Relaxed structures: MoTe2

In strained MoTe2, one Mo atom in 8 was replaced by V, Ta or W. All runs used one cell of 24 atoms, in which the atoms and the lattice normal to the strained plane relaxed.

V substituting for Mo in MoTe2 (P63/mmc), under +1% of biaxial strain in the (0001) plane, 1 in 8, relaxed in rev-vdW-DF2 (VASP):
{"group": "P-6m2", "cell": {"a": 7.139, "c": 13.739}, "sites": [["Mo", "1f", "2/3", "1/3", 0.5], ["Mo", "3j", 0.5015, 0.003, 0], ["Mo", "3k", 0.1668, 0.3335, 0.5], ["Te", "2g", 0, 0, 0.3691], ["Te", "2i", "2/3", "1/3", 0.1318], ["Te", "6n", 0.0002, 0.5001, 0.3689], ["Te", "6n", 0.1644, 0.3289, 0.1288], ["V", "1a", 0, 0, 0]]}

Ta substituting for Mo in MoTe2 (P63/mmc), under +1% of biaxial strain in the (0001) plane, 1 in 8, relaxed in rev-vdW-DF2 (VASP):
{"group": "P-6m2", "cell": {"a": 7.139, "c": 13.802}, "sites": [["Mo", "1f", "2/3", "1/3", 0.5], ["Mo", "3j", 0.002, 0.501, 0], ["Mo", "3k", 0.1668, 0.3335, 0.5], ["Ta", "1a", 0, 0, 0], ["Te", "2g", 0, 0, 0.3696], ["Te", "2i", "2/3", "1/3", 0.1293], ["Te", "6n", 0.1685, 0.3371, 0.1323], ["Te", "6n", 0.5001, 0.0001, 0.3695]]}

W substituting for Mo in MoTe2 (P63/mmc), under +1% of biaxial strain in the (0001) plane, 1 in 8, relaxed in rev-vdW-DF2 (VASP):
{"group": "P-6m2", "cell": {"a": 7.139, "c": 13.987}, "sites": [["Mo", "1f", "2/3", "1/3", 0.5], ["Mo", "3j", 0.5003, 0.0007, 0], ["Mo", "3k", 0.1667, 0.3333, 0.5], ["Te", "2g", 0, 0, 0.3711], ["Te", "2i", "2/3", "1/3", 0.1291], ["Te", "6n", 0.1669, 0.3337, 0.129], ["Te", "6n", 0.5, 0, 0.3711], ["W", "1a", 0, 0, 0]]}
